Relaxed structures: Mo4SSe4Te3

One point defect at a time was put into Mo4SSe4Te3: S-on-Mo antisite (next to 2 Se and 4 Te); Mo-on-Te antisite (site 1 of 3). The perfect cell has 24 atoms. Its lattice was held, and the atoms relaxed.

A neutral S-on-Mo antisite (next to 2 Se and 4 Te) in Mo4SSe4Te3 (Cm), 24-atom cell, relaxed in r2SCAN+rVV10:
24
Lattice="-1.1712 -3.3719 5.7145 -1.1712 3.3719 5.7145 -13.7647 -1.6859 -0.0116" pbc="T T T"
Mo -3.763 0 1.13
Te -12.803 -1.867 2.194
S -10.638 0.001 2.659
Se -5.764 -0.003 2.73
Se -9.059 -1.822 2.905
Se -2.566 -0.001 3.384
Mo -4.358 -1.686 4.036
Mo -4.363 1.685 4.028
Mo -11.141 -1.714 4.387
Te -13.146 0 5.039
Te -13.122 -3.372 5.226
S -6.189 -1.684 5.619
S -6.191 1.683 5.616
Te -9.436 -3.372 5.703
Te -9.525 -0.001 5.801
Se -3.121 1.687 6.238
Se -3.113 -1.688 6.252
Mo -4.928 0 6.844
Mo -11.703 -0.001 7.325
Te -13.975 -1.502 7.911
Se -6.933 0.003 8.442
Se -10.229 -1.549 8.622
Se -3.737 0 9.1
Mo -12.312 -1.658 10.102

A neutral S-on-Mo antisite (next to 2 Se and 4 Te) in Mo4SSe4Te3 (Cm), 24-atom cell, relaxed in rVV10:
24
Lattice="-1.1843 -3.4254 5.8046 -1.1843 3.4254 5.8046 -13.794 -1.7127 0.0137" pbc="T T T"
Mo -3.781 -0.001 1.147
Te -12.868 -1.894 2.246
S -10.672 0.005 2.739
Se -5.814 -0.006 2.776
Se -9.032 -1.877 2.98
Se -2.562 -0.002 3.439
Mo -4.384 -1.714 4.102
Mo -4.391 1.711 4.092
Mo -11.164 -1.756 4.466
Te -13.198 -0.002 5.136
Te -13.176 -3.425 5.344
S -6.234 -1.712 5.713
S -6.236 1.709 5.709
Te -9.446 -3.425 5.832
Te -9.527 -0.002 5.899
Se -3.12 1.714 6.334
Se -3.111 -1.717 6.351
Mo -4.956 -0.002 6.95
Mo -11.734 0.001 7.464
Te -14.057 -1.518 8.062
Se -6.992 0.002 8.574
Se -10.217 -1.545 8.792
Se -3.746 -0.002 9.244
Mo -12.35 -1.671 10.277

A neutral Mo-on-Te antisite (site 1 of 3) in Mo4SSe4Te3 (Cm), 24-atom cell, spin-polarized, relaxed in r2SCAN+rVV10:
24
Lattice="-1.1712 -3.3719 5.7145 -1.1712 3.3719 5.7145 -13.7647 -1.6859 -0.0116" pbc="T T T"
Mo -3.737 0.002 1.187
Te -12.682 -1.676 2.176
Se -5.743 -0.004 2.786
Se -9.181 -1.655 2.913
Se -2.546 0.01 3.443
Mo -4.332 -1.685 4.092
Mo -4.347 1.685 4.087
Mo -11.193 -1.672 4.464
Te -13.238 -3.373 5.062
Mo -13.009 0.005 5.191
S -6.167 -1.687 5.673
S -6.172 1.687 5.677
Te -9.553 -3.371 5.821
Te -9.548 0 5.827
Se -3.091 -1.685 6.309
Se -3.091 1.686 6.296
Mo -4.91 -0.002 6.9
Mo -11.792 -3.373 7.352
Mo -11.753 -0.001 7.402
Te -13.852 -1.699 7.89
Se -6.917 0.004 8.501
Se -10.35 -1.719 8.626
Se -3.719 -0.009 9.157
Mo -12.362 -1.7 10.177

A neutral Mo-on-Te antisite (site 1 of 3) in Mo4SSe4Te3 (Cm), 24-atom cell, spin-polarized, relaxed in rVV10:
24
Lattice="-1.1843 -3.4254 5.8046 -1.1843 3.4254 5.8046 -13.794 -1.7127 0.0137" pbc="T T T"
Mo -3.752 0.002 1.21
Te -12.738 -1.704 2.231
Se -5.793 -0.005 2.838
Se -9.183 -1.683 2.975
Se -2.54 0.01 3.505
Mo -4.357 -1.712 4.169
Mo -4.373 1.711 4.161
Mo -11.232 -1.668 4.567
Te -13.297 -3.425 5.163
Mo -13.057 0.005 5.277
S -6.211 -1.715 5.773
S -6.215 1.714 5.777
Te -9.558 -3.424 5.928
Te -9.512 0.001 5.94
Se -3.086 -1.712 6.417
Se -3.086 1.711 6.4
Mo -4.94 -0.004 7.012
Mo -11.83 -3.426 7.489
Mo -11.787 0 7.506
Te -13.921 -1.723 8.036
Se -6.979 0.004 8.644
Se -10.366 -1.743 8.778
Se -3.727 -0.011 9.308
Mo -12.414 -1.755 10.371
